Monoclinic CsAlS2 from first principles

CsAlS2 was derived from CsGaS2 (C2/c) by replacing Ga by Al.

Method
VASP relaxed the cell in r2SCAN, with PBE PAW potentials (Al, S, Cs_sv), a 450 eV cutoff, Gaussian smearing of 0.02 eV. That geometry also served for the hybrid PBE0@PBE (GPAW). A copy was also relaxed with PBEsol (GPAW).

Computing times, on virtual CPUs of a shared Intel Xeon server
Method | k-points | One run
r2SCAN (VASP) | 4×4×5 | not given
r2SCAN (GPAW) | 4×4×5 | 3 min on 2 CPUs
PBEsol (GPAW) | 4×4×5 | 62 s on 2 CPUs
SCAN (GPAW) | 4×4×5 | 2 min on 4 CPUs
PBE0@PBE (GPAW) | 2×2×3 | 43 s on 2 CPUs
One run is the wall time to compute the 8-atom cell from scratch, at fixed geometry with those k-points, plus any analysis of its bands, orbitals and charges, which differs between methods.

The formation energy's elemental references include the S8 molecule.

Structure
The crystal is monoclinic (C2/c). Its primitive cell in extended XYZ format, in Å:
8
Lattice="3.7672 -6.1987 0.0536 3.7672 6.1987 0.0536 -2.2601 0 5.3213" pbc="T T T"
S 5.276 -1.208 2.262
S 1.128 -1.208 0.506
S 4.146 1.208 4.923
S -0.002 1.208 3.167
Al 2.072 6.167 4.045
Al 3.202 -6.167 1.384
Cs 3.202 1.817 1.384
Cs 2.072 -1.817 4.045

Cs has 8 S at 3.69 to 3.77 Å; Al has 4 S at 2.25 Å.

Properties
Band gap (eV): r2SCAN gives 4.10, PBE0@PBE gives 5.24, PBEsol gives 3.46
Formation energy (eV/atom): r2SCAN gives −1.570, PBEsol gives −1.355
Volume per atom (Å³): r2SCAN gives 31.25, PBEsol gives 29.98
Bulk modulus (GPa): r2SCAN gives 17, PBEsol gives 17
Harmonic-mean electron mass (m_e): r2SCAN gives 0.338, PBEsol gives 0.318
Harmonic-mean hole mass (m_e): r2SCAN gives 1.92, PBEsol gives 1.82

In r2SCAN the gap is nearly direct; the valence edge is mainly S p.

Stability
At 0 K, PBEsol finds no imaginary vibration at the zone centre.